Sn2TiS6 (C2/m)

This crystal was modelled from Hf2TiS6 (C2/m; itself made from HfS2 by substitution) by replacing Hf by Sn.

How was it computed?
VASP relaxed the cell in rev-vdW-DF2, with PBE PAW potentials (S, Ti_sv, Sn_d), a 450 eV cutoff, Gaussian smearing of 0.1 eV. That geometry also served for the hybrid HSE03 (VASP), MS2 (GPAW) and LDA (ABINIT).

Computing times, on virtual CPUs of a shared server
Method | k-points | One run
rev-vdW-DF2 (VASP) | 9×9×4 | not given
LDA (ABINIT) | 9×9×4 | 16 min on 16 CPUs
MS2 (GPAW) | 9×9×4 | not given
HSE03 (VASP) | 5×5×2 | not given
One run is the wall time to compute the 9-atom cell from scratch, at fixed geometry with those k-points, plus any analysis of its bands, orbitals and charges, which differs between methods.

The formation energy's elemental references include the S8 molecule.

What does the calculation predict?
Property | Method and value
Band gap (eV) | rev-vdW-DF2 gives 0.12, HSE03 gives 0.78, MS2 gives 0.51, LDA gives 0.00
Formation energy (eV/atom) | rev-vdW-DF2 gives −0.775
Volume per atom (Å³) | rev-vdW-DF2 gives 21.88

Local-orbital LDA in the program SIESTA disagrees on the volume per atom, giving 20.21 Å³.

Where are the atoms?
Monoclinic, C2/m (No. 12), with a = 13.114 Å, b = 3.591 Å, c = 8.638 Å, β = 104.5°
S 4i (0.5223, 0, 0.294), 4i (0.1313, 0, 0.019), 4i (0.1916, 0, 0.641)
Ti 2b (0, 1/2, 0)
Sn 4i (0.1653, 0, 0.329)

Ti has 6 S at 2.46 to 2.48 Å; Sn has 6 S at 2.56 to 2.63 Å.